Relaxed structures: SnPbSeTe

In SnPbSeTe, every Sn atom was replaced by Mn, Cu or Pt. Each began in the structure of SnPbSeTe, and the atoms and the lattice relaxed within its symmetry.

SnPbSeTe (Pmc21), relaxed in rev-vdW-DF2 (CP2K):
{"group": "Pmc2_1", "cell": {"a": 4.514, "b": 4.588, "c": 12.558}, "sites": [["Pb", "2a", 0, 0.1085, 0.622], ["Se", "2b", 0.5, 0.3143, 0.1437], ["Sn", "2b", 0.5, 0.3366, 0.3636], ["Te", "2a", 0, 0.2084, 0.8706]]}

MnPbSeTe (P4mm), spin-polarized, not the ground state, unstable to distortion according to a learned potential, relaxed in r2SCAN+rVV10 (our DFT code):
{"group": "P4mm", "cell": {"a": 4.192, "c": 6.439}, "sites": [["Mn", "1b", 0.5, 0.5, 0.3113], ["Pb", "1a", 0, 0, 0.746], ["Se", "1b", 0.5, 0.5, 0.7062], ["Te", "1a", 0, 0, 0.2365]]}

CuPbSeTe (Amm2), relaxed in r2SCAN+rVV10 (our DFT code):
{"group": "Amm2", "cell": {"a": 3.792, "b": 3.775, "c": 14.17}, "sites": [["Cu", "2b", 0.5, 0, 0.0964], ["Pb", "2a", 0, 0, 0.3379], ["Se", "2b", 0.5, 0, 0.9268], ["Te", "2a", 0, 0, 0.639]]}

PtPbSeTe (Amm2), unstable to distortion according to a learned potential, relaxed in r2SCAN+rVV10 (our DFT code):
{"group": "Amm2", "cell": {"a": 3.892, "b": 4.057, "c": 12.383}, "sites": [["Pb", "2a", 0, 0, 0.3383], ["Pt", "2b", 0.5, 0, 0.1189], ["Se", "2b", 0.5, 0, 0.9219], ["Te", "2a", 0, 0, 0.6209]]}

PtPbSeTe (Amm2), unstable to distortion according to a learned potential, relaxed in rev-vdW-DF2 (CP2K):
{"group": "Amm2", "cell": {"a": 3.962, "b": 4.132, "c": 12.535}, "sites": [["Pb", "2a", 0, 0, 0.3391], ["Pt", "2b", 0.5, 0, 0.1195], ["Se", "2b", 0.5, 0, 0.9219], ["Te", "2a", 0, 0, 0.6195]]}

CuPbSeTe (Pmc21), held on the lattice of SnPbSeTe, relaxed in rVV10 (our DFT code):
{"group": "Pmc2_1", "cell": {"a": 4.49, "b": 4.49, "c": 13.018}, "sites": [["Cu", "2b", 0.5, 0.2669, 0.8159], ["Pb", "2a", 0, 0.1572, 0.1446], ["Se", "2b", 0.5, 0.3953, 0.6395], ["Te", "2a", 0, 0.1293, 0.9]]}

CuPbSeTe (Pmc21), held on the lattice of SnPbSeTe, relaxed in r2SCAN+rVV10 (our DFT code):
{"group": "Pmc2_1", "cell": {"a": 4.415, "b": 4.417, "c": 12.778}, "sites": [["Cu", "2b", 0.5, 0.2752, 0.817], ["Pb", "2a", 0, 0.144, 0.1442], ["Se", "2b", 0.5, 0.4147, 0.6413], ["Te", "2a", 0, 0.1295, 0.8974]]}
